Relaxed structures: CoP3

The amount of Te in CoP3 was varied, by putting it in place of one P atom in cells of 32 and 16 atoms. In each cell the atoms and the lattice relaxed.

CoP3 (Im-3), relaxed in PBE (VASP):
{"group": "Im-3", "cell": {"a": 7.718}, "sites": [["Co", "8c", 0.25, 0.25, 0.25], ["P", "24g", 0, 0.3481, 0.1461]]}

CoP3 (Im-3), relaxed in SCAN (VASP):
{"group": "Im-3", "cell": {"a": 7.656}, "sites": [["Co", "8c", 0.25, 0.25, 0.25], ["P", "24g", 0, 0.3485, 0.1453]]}

Te substituting for P in CoP3 (Im-3), 4.17% Te, relaxed in PBE (VASP):
32
Lattice="0 0 -7.8279 -0.0204 7.7825 0 7.7512 -0.0204 0" pbc="T T T"
P 7.738 2.678 -6.711
P 2.746 3.886 -6.671
P 5.006 3.878 -6.657
P -0.01 5.059 -6.695
Co 1.977 1.894 -5.964
Co 5.796 1.928 -5.87
Co 1.927 5.838 -5.884
Co 5.802 5.82 -5.873
P 6.619 -0.015 -5.092
P 3.88 1.127 -5.066
P 3.866 6.576 -5.054
P 1.114 7.767 -5.125
Te 1.2 2.799 -3.914
P 6.357 2.776 -3.914
P 6.516 5.054 -3.914
P 1.11 5.277 -3.914
P 3.88 1.127 -2.762
P 3.866 6.576 -2.774
P 6.619 -0.015 -2.736
P 1.114 7.767 -2.702
Co 5.796 1.928 -1.958
Co 5.802 5.82 -1.954
Co 1.977 1.894 -1.864
Co 1.927 5.838 -1.944
P 2.746 3.886 -1.157
P 5.006 3.878 -1.17
P 7.738 2.678 -1.117
P -0.01 5.059 -1.133
P 2.748 1.081 0
P 5.072 1.104 0
P 2.715 6.611 0
P 5.053 6.621 0

Te substituting for P in CoP3 (Im-3), 8.33% Te, relaxed in PBE (VASP):
16
Lattice="-3.9127 3.9451 3.9685 3.9127 -3.9451 3.9685 3.8711 3.9035 -3.9685" pbc="T T T"
Co 1.907 5.881 -1.971
Co 1.983 1.904 -1.895
P 2.748 3.912 -1.161
P 2.707 1.126 0
P 5.032 1.359 0
P -0.01 2.705 1.128
P 2.748 3.912 1.161
P -0.014 5.058 1.157
Co 1.983 1.904 1.895
Co 1.907 5.881 1.971
P 3.903 -1.24 2.84
P 1.145 -0.021 2.764
P 3.899 1.113 2.812
P -1.375 2.796 3.968
Te 1.22 2.808 3.968
P 1.145 -0.021 5.173

Te substituting for P in CoP3 (Im-3), 8.33% Te, relaxed in SCAN (VASP):
16
Lattice="-3.8817 3.9137 3.9303 3.8817 -3.9137 3.9303 3.8398 3.8718 -3.9303" pbc="T T T"
Co 1.891 5.835 -1.953
Co 1.965 1.89 -1.88
P 2.731 3.881 -1.15
P 2.687 1.11 0
P 4.987 1.335 0
P -0.01 2.689 1.113
P 2.731 3.881 1.15
P -0.015 5.019 1.14
Co 1.965 1.89 1.88
Co 1.891 5.835 1.953
P 1.127 -0.022 2.741
P 3.871 -1.224 2.817
P 3.867 1.105 2.79
P -1.36 2.782 3.93
Te 1.219 2.778 3.93
P 1.127 -0.022 5.12
